Relaxed structures: Nb4GeC2Sb

One point defect at a time was put into Nb4GeC2Sb: C vacancy; Nb vacancy (site 1 of 2); Sb interstitial. The perfect cell has 32 atoms. Its lattice was held, and the atoms relaxed.

A neutral C vacancy in Nb4GeC2Sb (P-6m2), 32-atom cell, relaxed in r2SCAN:
{"group": "P3m1", "cell": {"a": 6.643, "c": 12.69}, "sites": [["C", "1a", 0, 0, 0.7575], ["C", "3d", 0.0009, 0.5005, 0.7581], ["C", "3d", 0.0012, 0.5006, 0.2423], ["Ge", "1c", "2/3", "1/3", 0.003], ["Ge", "3d", 0.1649, 0.3297, 0.0008], ["Nb", "1b", "1/3", "2/3", 0.1518], ["Nb", "1b", "1/3", "2/3", 0.8476], ["Nb", "1c", "2/3", "1/3", 0.3294], ["Nb", "1c", "2/3", "1/3", 0.6698], ["Nb", "3d", 0.1649, 0.3299, 0.3293], ["Nb", "3d", 0.1669, 0.3338, 0.6699], ["Nb", "3d", 0.3332, 0.1666, 0.8474], ["Nb", "3d", 0.3361, 0.1681, 0.1531], ["Sb", "1b", "1/3", "2/3", 0.496], ["Sb", "3d", 0.3328, 0.1664, 0.5001]]}

A neutral C vacancy in Nb4GeC2Sb (P-6m2), 32-atom cell, relaxed in PBEsol:
{"group": "P3m1", "cell": {"a": 6.521, "c": 12.858}, "sites": [["C", "1b", "1/3", "2/3", 0.7572], ["C", "3d", 0.3337, 0.1668, 0.2424], ["C", "3d", 0.3337, 0.1668, 0.7579], ["Ge", "1a", 0, 0, 0.0032], ["Ge", "3d", 0.0029, 0.5015, 0.0008], ["Nb", "1a", 0, 0, 0.3294], ["Nb", "1a", 0, 0, 0.6693], ["Nb", "1c", "2/3", "1/3", 0.1534], ["Nb", "1c", "2/3", "1/3", 0.8469], ["Nb", "3d", 0.0027, 0.5013, 0.3297], ["Nb", "3d", 0.1657, 0.3313, 0.1536], ["Nb", "3d", 0.1666, 0.3331, 0.8466], ["Nb", "3d", 0.5004, 0.0007, 0.67], ["Sb", "1c", "2/3", "1/3", 0.4963], ["Sb", "3d", 0.1673, 0.3346, 0.4998]]}

A neutral Nb vacancy (site 1 of 2) in Nb4GeC2Sb (P-6m2), 32-atom cell, relaxed in r2SCAN:
{"group": "P3m1", "cell": {"a": 6.643, "c": 12.69}, "sites": [["C", "1c", "2/3", "1/3", 0.2455], ["C", "1c", "2/3", "1/3", 0.7584], ["C", "3d", 0.1651, 0.3302, 0.2412], ["C", "3d", 0.1666, 0.3331, 0.7586], ["Ge", "1b", "1/3", "2/3", 0.0007], ["Ge", "3d", 0.341, 0.1705, 0.0014], ["Nb", "1a", 0, 0, 0.1434], ["Nb", "1a", 0, 0, 0.8488], ["Nb", "1b", "1/3", "2/3", 0.668], ["Nb", "3d", 0.0004, 0.5002, 0.8477], ["Nb", "3d", 0.0124, 0.5062, 0.1565], ["Nb", "3d", 0.3237, 0.1619, 0.3257], ["Nb", "3d", 0.337, 0.1685, 0.672], ["Sb", "1a", 0, 0, 0.4985], ["Sb", "3d", 0.0035, 0.5018, 0.4995]]}

A neutral Nb vacancy (site 1 of 2) in Nb4GeC2Sb (P-6m2), 32-atom cell, relaxed in PBEsol:
{"group": "P3m1", "cell": {"a": 6.521, "c": 12.858}, "sites": [["C", "1c", "2/3", "1/3", 0.2454], ["C", "1c", "2/3", "1/3", 0.7581], ["C", "3d", 0.1667, 0.3333, 0.2425], ["C", "3d", 0.1668, 0.3337, 0.7584], ["Ge", "1b", "1/3", "2/3", 0.0007], ["Ge", "3d", 0.3397, 0.1699, 0.0012], ["Nb", "1a", 0, 0, 0.1451], ["Nb", "1a", 0, 0, 0.8479], ["Nb", "1b", "1/3", "2/3", 0.6681], ["Nb", "3d", 0.0004, 0.5002, 0.847], ["Nb", "3d", 0.0093, 0.5046, 0.1567], ["Nb", "3d", 0.3238, 0.1619, 0.3259], ["Nb", "3d", 0.3356, 0.1678, 0.6717], ["Sb", "1a", 0, 0, 0.4989], ["Sb", "3d", 0.0034, 0.5017, 0.4989]]}

A neutral Sb interstitial in Nb4GeC2Sb (P-6m2), 32-atom cell, relaxed in r2SCAN:
{"group": "P-6m2", "cell": {"a": 6.643, "c": 12.69}, "sites": [["C", "2i", "2/3", "1/3", 0.2508], ["C", "6n", 0.1702, 0.3405, 0.2473], ["Ge", "1e", "2/3", "1/3", 0], ["Ge", "3j", 0.2666, 0.1333, 0], ["Nb", "2g", 0, 0, 0.1687], ["Nb", "2h", "1/3", "2/3", 0.3357], ["Nb", "6n", 0.3338, 0.1669, 0.335], ["Nb", "6n", 0.5025, 0.0051, 0.1577], ["Sb", "1b", 0, 0, 0.5], ["Sb", "1c", "1/3", "2/3", 0], ["Sb", "3k", 0.5001, 0.0002, 0.5]]}

A neutral Sb interstitial in Nb4GeC2Sb (P-6m2), 32-atom cell, relaxed in PBEsol:
{"group": "P-6m2", "cell": {"a": 6.521, "c": 12.858}, "sites": [["C", "2i", "2/3", "1/3", 0.2499], ["C", "6n", 0.1698, 0.3397, 0.2476], ["Ge", "1e", "2/3", "1/3", 0], ["Ge", "3j", 0.2629, 0.1314, 0], ["Nb", "2g", 0, 0, 0.1684], ["Nb", "2h", "1/3", "2/3", 0.3361], ["Nb", "6n", 0.3339, 0.1669, 0.3353], ["Nb", "6n", 0.502, 0.0039, 0.1586], ["Sb", "1b", 0, 0, 0.5], ["Sb", "1c", "1/3", "2/3", 0], ["Sb", "3k", 0.5002, 0.0004, 0.5]]}
